Relaxed structures: Bi2SSe2

One point defect at a time was put into a sheet of Bi2SSe2: Se vacancy (6-fold site); Se vacancy (3-fold site). The perfect cell has 35 atoms. Its lattice was held, and the atoms relaxed.

A sheet of Bi2SSe2, relaxed in HSE06:
35
Lattice="8.2105 7.1105 0 -10.2631 3.5552 0 0 0 19.9752" pbc="T T F"
Se -2.053 1.185 6.571
Se -8.21 4.74 6.571
Se -4.105 4.74 6.571
Se 0 4.74 6.571
Se 4.105 4.74 6.571
Se -2.053 8.296 6.571
Se 2.053 8.296 6.571
Bi 0 0 8.132
Bi -6.158 3.555 8.132
Bi -2.053 3.555 8.132
Bi 2.053 3.555 8.132
Bi -4.105 7.11 8.132
Bi 0 7.11 8.132
Bi 4.105 7.11 8.132
Se -4.105 2.37 10.086
Se 0 2.37 10.086
Se -6.158 5.925 10.086
Se -2.053 5.925 10.086
Se 2.053 5.925 10.086
Se 6.158 5.925 10.086
Se 0 9.481 10.086
Bi -2.053 1.185 12.047
Bi -8.21 4.74 12.047
Bi -4.105 4.74 12.047
Bi 0 4.74 12.047
Bi 4.105 4.74 12.047
Bi -2.053 8.296 12.047
Bi 2.053 8.296 12.047
S 0 0 13.404
S -6.158 3.555 13.404
S -2.053 3.555 13.404
S 2.053 3.555 13.404
S -4.105 7.11 13.404
S 0 7.11 13.404
S 4.105 7.11 13.404

A sheet of Bi2SSe2, relaxed in PBEsol:
35
Lattice="8.1458 7.0545 0 -10.1823 3.5273 0 0 0 19.9752" pbc="T T F"
Se -2.036 1.176 6.557
Se -8.146 4.703 6.557
Se -4.073 4.703 6.557
Se 0 4.703 6.557
Se 4.073 4.703 6.557
Se -2.036 8.23 6.557
Se 2.036 8.23 6.557
Bi 0 0 8.143
Bi -6.109 3.527 8.143
Bi -2.036 3.527 8.143
Bi 2.036 3.527 8.143
Bi -4.073 7.055 8.143
Bi 0 7.055 8.143
Bi 4.073 7.055 8.143
Se -4.073 2.351 10.085
Se 0 2.351 10.085
Se -6.109 5.879 10.085
Se -2.036 5.879 10.085
Se 2.036 5.879 10.085
Se 6.109 5.879 10.085
Se 0 9.406 10.085
Bi -2.036 1.176 12.035
Bi -8.146 4.703 12.035
Bi -4.073 4.703 12.035
Bi 0 4.703 12.035
Bi 4.073 4.703 12.035
Bi -2.036 8.23 12.035
Bi 2.036 8.23 12.035
S 0 0 13.42
S -6.109 3.527 13.42
S -2.036 3.527 13.42
S 2.036 3.527 13.42
S -4.073 7.055 13.42
S 0 7.055 13.42
S 4.073 7.055 13.42

A sheet of Bi2SSe2, relaxed in r2SCAN:
35
Lattice="8.2331 7.1301 0 -10.2914 3.565 0 0 0 19.9752" pbc="T T F"
Se -2.058 1.188 6.552
Se -8.233 4.753 6.552
Se -4.117 4.753 6.552
Se 0 4.753 6.552
Se 4.117 4.753 6.552
Se -2.058 8.318 6.552
Se 2.058 8.318 6.552
Bi 0 0 8.122
Bi -6.175 3.565 8.122
Bi -2.058 3.565 8.122
Bi 2.058 3.565 8.122
Bi -4.117 7.13 8.122
Bi 0 7.13 8.122
Bi 4.117 7.13 8.122
Se -4.117 2.377 10.085
Se 0 2.377 10.085
Se -6.175 5.942 10.085
Se -2.058 5.942 10.085
Se 2.058 5.942 10.085
Se 6.175 5.942 10.085
Se 0 9.507 10.085
Bi -2.058 1.188 12.055
Bi -8.233 4.753 12.055
Bi -4.117 4.753 12.055
Bi 0 4.753 12.055
Bi 4.117 4.753 12.055
Bi -2.058 8.318 12.055
Bi 2.058 8.318 12.055
S 0 0 13.425
S -6.175 3.565 13.425
S -2.058 3.565 13.425
S 2.058 3.565 13.425
S -4.117 7.13 13.425
S 0 7.13 13.425
S 4.117 7.13 13.425

A neutral Se vacancy (6-fold site) in a sheet of Bi2SSe2, 35-atom cell, relaxed in HSE06:
34
Lattice="8.2105 7.1105 0 -10.2631 3.5552 0 0 0 19.9752" pbc="T T F"
Se -2.026 1.188 6.52
Se -0.01 4.715 6.52
Se -8.227 4.762 6.52
Se -4.113 4.734 6.627
Se 4.104 4.75 6.627
Se -2.043 8.292 6.627
Se 2.053 8.296 6.608
Bi 0.003 0.264 8.123
Bi -1.825 3.421 8.123
Bi 1.822 3.425 8.123
Bi -6.082 3.567 8.146
Bi 4.078 7.039 8.146
Bi -4.105 7.11 8.105
Bi -0.048 7.17 8.146
Se -4.141 2.404 10.089
Se -2.069 5.896 10.136
Se 2.1 5.94 10.089
Se 6.192 5.926 10.136
Se -6.175 5.955 10.136
Se -0.011 9.433 10.089
Bi 2.053 8.296 11.889
Bi 4.137 4.722 12.001
Bi -4.105 4.777 12.001
Bi -2.084 8.277 12.001
Bi -2.041 1.169 12.096
Bi -0.019 4.738 12.096
Bi -8.202 4.758 12.096
S 2.078 3.535 13.43
S -6.306 3.6 13.365
S -2.048 3.587 13.43
S 0.035 6.96 13.365
S -4.105 7.11 13.389
S 8.181 7.099 13.43
S 4.218 7.216 13.365

A neutral Se vacancy (6-fold site) in a sheet of Bi2SSe2, 35-atom cell, relaxed in PBEsol:
34
Lattice="8.1458 7.0545 0 -10.1823 3.5273 0 0 0 19.9752" pbc="T T F"
Se -2.019 1.184 6.574
Se -8.162 4.714 6.574
Se -4.002 4.671 6.645
Se -0.001 4.684 6.574
Se 4.01 4.657 6.645
Se 2.036 8.23 6.571
Se -2.045 8.308 6.645
Bi 0.002 0.106 8.194
Bi -6.089 3.524 8.159
Bi -1.946 3.472 8.194
Bi 1.944 3.476 8.194
Bi 4.06 7.039 8.159
Bi -4.073 7.055 8.193
Bi -0.007 7.074 8.159
Se -4.083 2.363 10.076
Se -6.103 5.88 10.094
Se -2.041 5.883 10.094
Se 2.051 5.882 10.076
Se 6.108 5.873 10.094
Se -0.005 9.392 10.076
Bi -1.956 1.222 11.985
Bi 0 4.61 11.985
Bi -8.226 4.749 11.985
Bi -4.093 4.711 12.014
Bi 4.09 4.716 12.014
Bi -2.034 8.209 12.014
Bi 2.036 8.23 11.977
S -6.203 3.57 13.333
S 0.01 6.952 13.333
S 4.157 7.114 13.333
S -0.003 0.022 13.41
S -2.016 3.519 13.41
S 2.019 3.514 13.41
S -4.073 7.055 13.407

A neutral Se vacancy (6-fold site) in a sheet of Bi2SSe2, 35-atom cell, relaxed in r2SCAN:
34
Lattice="8.2331 7.1301 0 -10.2914 3.565 0 0 0 19.9752" pbc="T T F"
Se -2.035 1.191 6.518
Se -0.009 4.732 6.518
Se -8.247 4.772 6.518
Se -4.11 4.743 6.612
Se 4.105 4.753 6.612
Se -2.052 8.329 6.612
Se 2.058 8.318 6.58
Bi 0.002 0.246 8.135
Bi -1.846 3.441 8.135
Bi 1.845 3.444 8.135
Bi -6.108 3.576 8.13
Bi -4.117 7.13 8.101
Bi 4.093 7.067 8.13
Bi -0.043 7.182 8.13
Se -4.145 2.404 10.089
Se -2.072 5.916 10.128
Se 6.204 5.943 10.128
Se -6.19 5.967 10.128
Se 2.096 5.952 10.089
Se -0.01 9.469 10.089
Bi 2.058 8.318 11.909
Bi 4.144 4.738 12.009
Bi -4.117 4.785 12.009
Bi -2.085 8.302 12.009
Bi -2.045 1.182 12.089
Bi -0.012 4.745 12.089
Bi -8.234 4.768 12.089
S 2.079 3.55 13.444
S -6.317 3.608 13.378
S -2.056 3.591 13.444
S 0.034 6.985 13.378
S -4.117 7.13 13.406
S 8.21 7.12 13.444
S 4.225 7.232 13.378

A neutral Se vacancy (3-fold site) in a sheet of Bi2SSe2, 35-atom cell, relaxed in HSE06:
34
Lattice="8.2105 7.1105 0 -10.2631 3.5552 0 0 0 19.9752" pbc="T T F"
Se -2.002 1.175 6.608
Se -4.163 4.743 6.596
Se 0.026 4.689 6.596
Se 4.072 4.702 6.608
Se -2.021 8.344 6.596
Se 2.036 8.344 6.608
Bi -2.079 3.562 8.098
Bi -4.086 7.13 8.098
Bi 0.007 7.084 8.098
Bi 4.105 7.11 8.11
Bi 2.053 3.403 8.189
Bi -10.131 3.632 8.189
Bi -6.29 3.631 8.189
Se -4.142 2.385 10.063
Se 0.003 2.358 10.085
Se -6.17 5.929 10.085
Se -2.053 5.925 10.103
Se 2.058 5.886 10.063
Se 6.189 5.95 10.063
Se 0.009 9.489 10.085
Bi -2.076 1.201 12.027
Bi -4.087 4.722 12.041
Bi 0.007 4.765 12.041
Bi 4.13 4.753 12.027
Bi -2.078 8.289 12.041
Bi 2.051 8.267 12.027
Bi -8.21 4.74 12.087
S -6.149 3.534 13.393
S -2.083 3.566 13.403
S 2.067 3.573 13.393
S -4.08 7.132 13.403
S 0.006 7.078 13.403
S 4.105 7.11 13.39
S 8.188 7.114 13.393

A neutral Se vacancy (3-fold site) in a sheet of Bi2SSe2, 35-atom cell, relaxed in PBEsol:
34
Lattice="8.1458 7.0545 0 -10.1823 3.5273 0 0 0 19.9752" pbc="T T F"
Se -1.977 1.16 6.596
Se -4.134 4.696 6.588
Se 0.037 4.653 6.588
Se 4.029 4.659 6.596
Se -2.012 8.287 6.588
Se 2.02 8.29 6.596
Bi -2.057 3.53 8.126
Bi 0.008 7.035 8.126
Bi -4.06 7.071 8.126
Bi 4.073 7.055 8.128
Bi 2.034 3.39 8.185
Bi -10.062 3.594 8.185
Bi -6.227 3.598 8.185
Se -4.115 2.368 10.045
Se 2.044 5.834 10.045
Se 6.145 5.907 10.045
Se -0.009 2.349 10.099
Se -6.107 5.887 10.099
Se -2.036 5.879 10.089
Se 0.006 9.399 10.099
Bi -2.062 1.197 12.017
Bi -4.065 4.695 12.029
Bi 0.003 4.714 12.029
Bi 4.104 4.714 12.017
Bi -2.047 8.227 12.029
Bi 2.031 8.198 12.017
Bi -8.146 4.703 12.062
S -6.099 3.506 13.401
S -2.059 3.538 13.419
S 2.05 3.547 13.401
S 0.002 7.029 13.419
S -4.052 7.069 13.419
S 4.073 7.055 13.411
S 8.122 7.057 13.401

A neutral Se vacancy (3-fold site) in a sheet of Bi2SSe2, 35-atom cell, relaxed in r2SCAN:
34
Lattice="8.2331 7.1301 0 -10.2914 3.565 0 0 0 19.9752" pbc="T T F"
Se -2.009 1.176 6.591
Se 0.028 4.703 6.577
Se 4.081 4.717 6.591
Se -4.174 4.754 6.577
Se -2.029 8.368 6.577
Se 2.044 8.367 6.591
Bi -2.084 3.57 8.092
Bi -4.099 7.149 8.092
Bi 0.008 7.105 8.092
Bi 4.117 7.13 8.111
Bi 2.057 3.415 8.167
Bi -10.161 3.639 8.167
Bi -6.304 3.641 8.167
Se -4.149 2.39 10.062
Se 0 2.367 10.087
Se -6.184 5.946 10.087
Se -2.058 5.942 10.099
Se 2.063 5.907 10.062
Se 6.203 5.963 10.062
Se 0.008 9.512 10.087
Bi -2.081 1.206 12.034
Bi -4.103 4.74 12.05
Bi 0.004 4.772 12.05
Bi 4.143 4.764 12.034
Bi -2.076 8.313 12.05
Bi 2.055 8.29 12.034
Bi -8.233 4.753 12.092
S -6.166 3.547 13.414
S -2.086 3.575 13.424
S 2.07 3.582 13.414
S -4.094 7.149 13.424
S 0.005 7.101 13.424
S 4.117 7.13 13.409
S 8.213 7.132 13.414
